Relaxed structures: MnOF2

Films of MnOF2 with (010) faces were cut to different thicknesses. Each has the bulk's composition, and bare surfaces. Indices refer to the conventional cell of the ordered crystal (P21/c). The in-plane lattice was held at the bulk's, and all atoms relaxed.

MnOF2 (P21/c), spin-polarized, relaxed in r2SCAN:
{"group": "P2_1/c", "cell": {"a": 7.486, "b": 4.841, "c": 5.766, "beta": 102.07}, "sites": [["F", "4e", 0.0843, 0.6604, 0.179], ["F", "4e", 0.2391, 0.1561, 0.0967], ["Mn", "4e", 0.1829, 0.0111, 0.3906], ["O", "4e", 0.4426, 0.5968, 0.0018]]}

MnOF2 (P21/c), spin-polarized, relaxed in PBEsol:
{"group": "P2_1/c", "cell": {"a": 7.298, "b": 4.91, "c": 5.633, "beta": 102.35}, "sites": [["F", "4e", 0.0872, 0.6677, 0.1805], ["F", "4e", 0.2301, 0.1756, 0.105], ["Mn", "4e", 0.1889, 0.0049, 0.3952], ["O", "4e", 0.4383, 0.6002, 0.9939]]}

The (010) surface of MnOF2 (P21/c), 4.9 Å film, spin-polarized, relaxed in r2SCAN:
16
Lattice="5.766 0.0129 0 -1.5789 7.3161 0 0 0 17.1825" pbc="T T F"
F 0.466 6.842 6.649
F 0.377 1.773 6.673
O 1.924 4.09 6.733
O 2.595 3.113 7.296
Mn 1.933 1.34 7.386
Mn 1.953 5.859 7.525
F 3.812 5.622 7.991
F 3.689 0.676 8.084
F 0.806 0.67 9.099
F 0.929 5.615 9.191
Mn -0.93 5.853 9.657
Mn 4.816 1.346 9.797
O -0.288 3.107 9.887
O 4.807 4.097 10.45
F 3.26 1.78 10.509
F 3.349 6.849 10.533

The (010) surface of MnOF2 (P21/c), 4.9 Å film, spin-polarized, relaxed in PBEsol:
16
Lattice="5.6336 -0.0004 0 -1.5592 7.1306 0 0 0 17.1825" pbc="T T F"
F 0.334 1.697 6.614
O 1.874 4.074 6.636
F 0.451 6.625 6.586
O 2.551 3.045 7.168
Mn 1.9 1.332 7.302
Mn 1.917 5.717 7.464
F 3.603 0.611 8.069
F 3.667 5.42 8.063
F 0.786 0.611 9.114
F 0.85 5.42 9.12
Mn -0.9 5.717 9.718
Mn 4.717 1.332 9.881
O -0.265 3.045 10.015
O 4.691 4.074 10.547
F 3.151 1.697 10.569
F 3.268 6.625 10.596

The (010) surface of MnOF2 (P21/c), 7.4 Å film, spin-polarized, relaxed in r2SCAN:
24
Lattice="5.766 0.0129 0 -1.5789 7.3161 0 0 0 19.6378" pbc="T T F"
F 0.543 1.718 6.646
F 0.684 6.792 6.641
O 2.163 4.051 6.734
O 2.769 3.057 7.341
Mn 2.09 1.284 7.376
Mn 2.149 5.806 7.557
F 3.986 5.646 8.119
F 3.811 0.645 8.157
F 0.965 0.591 9.09
F 1.095 5.435 9.178
O -0.601 3.25 9.371
Mn -0.71 5.969 9.787
Mn 4.897 1.36 9.85
O 4.788 4.079 10.267
F 3.092 1.894 10.46
F 3.222 6.738 10.548
F 0.202 1.683 11.518
F 0.376 6.685 11.48
Mn 2.038 1.523 12.08
O 1.418 4.272 12.297
Mn 2.097 6.045 12.262
O 2.024 3.278 12.903
F 3.503 0.537 12.997
F 3.644 5.611 12.992

The (010) surface of MnOF2 (P21/c), 7.4 Å film, spin-polarized, relaxed in PBEsol:
24
Lattice="5.6336 -0.0004 0 -1.5592 7.1306 0 0 0 19.6378" pbc="T T F"
F 0.465 1.668 6.545
F 0.606 6.622 6.542
O 2.006 4.078 6.626
O 2.666 3.04 7.158
Mn 2.021 1.324 7.257
Mn 2.055 5.721 7.456
F 3.697 0.625 8.078
F 3.787 5.485 8.082
F 0.885 0.571 9.086
F 0.974 5.407 9.079
O -0.585 3.118 9.351
Mn -0.75 5.76 9.771
Mn 4.824 1.37 9.866
O 4.659 4.012 10.287
F 3.1 1.723 10.559
F 3.19 6.559 10.552
F 0.288 1.645 11.556
F 0.378 6.506 11.56
Mn 2.019 1.409 12.181
Mn 2.053 5.806 12.381
O 1.408 4.09 12.48
O 2.069 3.052 13.012
F 3.469 0.508 13.095
F 3.609 5.462 13.093

The (010) surface of MnOF2 (P21/c), 9.8 Å film, spin-polarized, relaxed in r2SCAN:
32
Lattice="5.766 0.0129 0 -1.5789 7.3161 0 0 0 22.0931" pbc="T T F"
F 0.464 1.741 6.67
O 2.071 4.083 6.748
F 0.622 6.819 6.68
O 2.692 3.085 7.328
Mn 2.009 1.316 7.408
Mn 2.083 5.835 7.587
F 3.93 5.716 8.096
F 3.726 0.688 8.22
F 0.904 0.606 9.107
F 1.035 5.422 9.218
O 4.874 3.272 9.307
Mn -0.755 5.985 9.79
Mn 4.825 1.394 9.888
O 4.55 4.121 10.204
F 3.028 1.809 10.626
F 3.204 6.754 10.583
F 0.145 1.803 11.467
F 0.321 6.747 11.51
O 1.667 4.114 11.889
Mn 1.942 1.388 12.205
Mn 2.128 5.991 12.303
O 1.991 3.266 12.786
F 3.918 5.428 12.876
F 3.787 0.613 12.986
F 0.843 0.682 13.873
F 1.047 5.71 13.998
Mn -0.8 5.828 14.506
Mn 4.892 1.322 14.685
O -0.191 3.079 14.765
O -0.812 4.077 15.345
F 3.347 1.747 15.423
F 3.505 6.826 15.413

The (010) surface of MnOF2 (P21/c), 9.8 Å film, spin-polarized, relaxed in PBEsol:
32
Lattice="5.6336 -0.0004 0 -1.5592 7.1306 0 0 0 22.0931" pbc="T T F"
O 1.97 4.078 6.584
F 0.627 6.672 6.568
F 0.405 1.704 6.656
O 2.652 3.039 7.068
Mn 1.98 1.352 7.33
Mn 2.037 5.702 7.466
F 3.823 5.534 7.952
F 3.674 0.67 8.197
F 0.961 0.496 9.045
F 0.959 5.288 9.103
O 4.625 3.099 9.233
Mn -0.765 5.748 9.708
Mn 4.745 1.364 9.836
O 4.338 4.042 10.133
F 3.19 6.551 10.501
F 3.007 1.704 10.756
F 0.19 1.705 11.337
F 0.373 6.551 11.592
O 1.521 4.042 11.96
Mn 1.929 1.364 12.257
Mn 2.052 5.748 12.385
O 1.808 3.099 12.86
F 3.777 0.495 13.048
F 3.776 5.288 12.99
F 0.857 0.67 13.896
F 1.006 5.534 14.141
Mn -0.78 5.702 14.627
Mn 4.797 1.352 14.764
O -0.165 3.039 15.025
F 3.222 1.703 15.437
O -0.847 4.078 15.509
F 3.444 6.672 15.525

The (010) surface of MnOF2 (P21/c), 12.3 Å film, spin-polarized, relaxed in r2SCAN:
40
Lattice="5.766 0.0129 0 -1.5789 7.3161 0 0 0 24.5484" pbc="T T F"
F 0.543 1.726 6.671
F 0.686 6.8 6.693
O 2.16 4.066 6.763
Mn 2.082 1.297 7.419
O 2.765 3.069 7.363
Mn 2.159 5.821 7.591
F 3.999 5.691 8.128
F 3.799 0.657 8.219
F 0.953 0.607 9.126
F 1.117 5.406 9.218
O 4.974 3.251 9.341
Mn -0.675 5.972 9.801
Mn 4.889 1.367 9.912
O 4.666 4.098 10.241
F 3.09 1.748 10.615
F 3.284 6.735 10.625
F 0.195 1.801 11.525
F 0.391 6.708 11.505
O 1.966 4.082 11.812
Mn 1.977 1.343 12.218
Mn 2.21 5.987 12.33
O 2.221 3.247 12.736
F 3.796 0.621 13.043
F 3.992 5.528 13.023
F 0.903 0.594 13.923
F 1.097 5.581 13.934
O -0.479 3.231 14.307
Mn -0.702 5.962 14.636
Mn 4.862 1.357 14.747
O -0.787 4.078 15.207
F 3.07 1.923 15.33
F 3.234 6.722 15.423
F 0.388 6.672 16.329
F 0.188 1.638 16.421
Mn 2.028 1.508 16.957
Mn 2.105 6.032 17.129
O 1.422 4.26 17.185
O 2.027 3.263 17.786
F 3.501 0.529 17.856
F 3.644 5.603 17.877

The (010) surface of MnOF2 (P21/c), 12.3 Å film, spin-polarized, relaxed in PBEsol:
40
Lattice="5.6336 -0.0004 0 -1.5592 7.1306 0 0 0 24.5484" pbc="T T F"
F 0.479 1.67 6.535
F 0.637 6.623 6.529
O 2.032 4.075 6.586
O 2.691 3.034 7.108
Mn 2.036 1.321 7.247
Mn 2.085 5.711 7.433
F 3.843 5.523 8
F 3.711 0.613 8.091
F 0.903 0.559 9.045
F 1.017 5.332 9.069
O 4.78 3.083 9.229
Mn -0.706 5.748 9.727
Mn 4.821 1.345 9.842
O 4.46 4.006 10.134
F 3.099 1.621 10.601
F 3.221 6.543 10.557
F 0.292 1.693 11.435
F 0.389 6.525 11.508
O 1.897 4.013 11.799
Mn 1.981 1.353 12.222
Mn 2.093 5.777 12.326
O 2.177 3.117 12.749
F 3.685 0.605 13.041
F 3.783 5.437 13.114
F 0.975 5.51 13.947
F 0.854 0.587 13.992
O -0.385 3.124 14.414
Mn -0.746 5.785 14.706
Mn 4.781 1.382 14.822
O -0.706 4.047 15.319
F 3.057 1.799 15.479
F 3.171 6.571 15.504
F 0.231 1.607 16.548
F 0.363 6.518 16.458
Mn 1.989 1.419 17.116
Mn 2.039 5.809 17.302
O 1.384 4.096 17.441
F 3.438 0.507 18.019
O 2.042 3.055 17.962
F 3.595 5.46 18.013
